Relaxed structures: RbKMg2P2

In RbKMg2P2, every P atom was replaced by As or Sb. Each began in the structure of RbKMg2P2, and the atoms and the lattice relaxed within its symmetry.

RbKMg2P2 (P4mm), relaxed in PBEsol (Quantum ESPRESSO):
{"group": "P4mm", "cell": {"a": 4.439, "c": 7.705}, "sites": [["K", "1b", 0.5, 0.5, 0.2873], ["Mg", "2c", 0, 0.5, 0.6377], ["P", "1a", 0, 0, 0.4543], ["P", "1b", 0.5, 0.5, 0.8195], ["Rb", "1a", 0, 0, 0.0016]]}

RbKMg2P2 (P4mm), relaxed in PBEsol+D3(BJ) (GPAW):
{"group": "P4mm", "cell": {"a": 4.37, "c": 7.517}, "sites": [["K", "1b", 0.5, 0.5, 0.281], ["Mg", "2c", 0, 0.5, 0.638], ["P", "1a", 0, 0, 0.4504], ["P", "1b", 0.5, 0.5, 0.8251], ["Rb", "1a", 0, 0, 0.0057]]}

RbKMg2As2 (P4mm), relaxed in PBEsol+D3(BJ) (GPAW):
{"group": "P4mm", "cell": {"a": 4.47, "c": 7.704}, "sites": [["As", "1a", 0, 0, 0.4447], ["As", "1b", 0.5, 0.5, 0.831], ["K", "1b", 0.5, 0.5, 0.2829], ["Mg", "2c", 0, 0.5, 0.6381], ["Rb", "1a", 0, 0, 0.0032]]}

RbKMg2Sb2 (P4mm), relaxed in PBEsol (Quantum ESPRESSO):
{"group": "P4mm", "cell": {"a": 4.804, "c": 8.335}, "sites": [["K", "1b", 0.5, 0.5, 0.293], ["Mg", "2c", 0, 0.5, 0.638], ["Rb", "1a", 0, 0, 0.9944], ["Sb", "1a", 0, 0, 0.4398], ["Sb", "1b", 0.5, 0.5, 0.8349]]}

RbKMg2Sb2 (P4mm), relaxed in PBEsol+D3(BJ) (GPAW):
{"group": "P4mm", "cell": {"a": 4.715, "c": 8.136}, "sites": [["K", "1b", 0.5, 0.5, 0.288], ["Mg", "2c", 0, 0.5, 0.6383], ["Rb", "1a", 0, 0, 0.9974], ["Sb", "1a", 0, 0, 0.4356], ["Sb", "1b", 0.5, 0.5, 0.8404]]}

RbKMg2As2 (P4mm), held on the lattice of RbKMg2P2, relaxed in r2SCAN (VASP):
{"group": "P4mm", "cell": {"a": 4.465, "c": 7.79}, "sites": [["As", "1a", 0, 0, 0.448], ["As", "1b", 0.5, 0.5, 0.8268], ["K", "1b", 0.5, 0.5, 0.2818], ["Mg", "2c", 0, 0.5, 0.6379], ["Rb", "1a", 0, 0, 0.0057]]}

RbKMg2As2 (P4mm), held on the lattice of RbKMg2P2, relaxed in PBEsol (Quantum ESPRESSO):
{"group": "P4mm", "cell": {"a": 4.439, "c": 7.706}, "sites": [["As", "1a", 0, 0, 0.4436], ["As", "1b", 0.5, 0.5, 0.8321], ["K", "1b", 0.5, 0.5, 0.2822], ["Mg", "2c", 0, 0.5, 0.6382], ["Rb", "1a", 0, 0, 0.0038]]}

RbKMg2As2 (P4mm), held on the lattice of RbKMg2P2, relaxed in PBEsol+D3(BJ) (GPAW):
{"group": "P4mm", "cell": {"a": 4.37, "c": 7.516}, "sites": [["As", "1a", 0, 0, 0.4404], ["As", "1b", 0.5, 0.5, 0.8364], ["K", "1b", 0.5, 0.5, 0.2785], ["Mg", "2c", 0, 0.5, 0.6383], ["Rb", "1a", 0, 0, 0.0061]]}
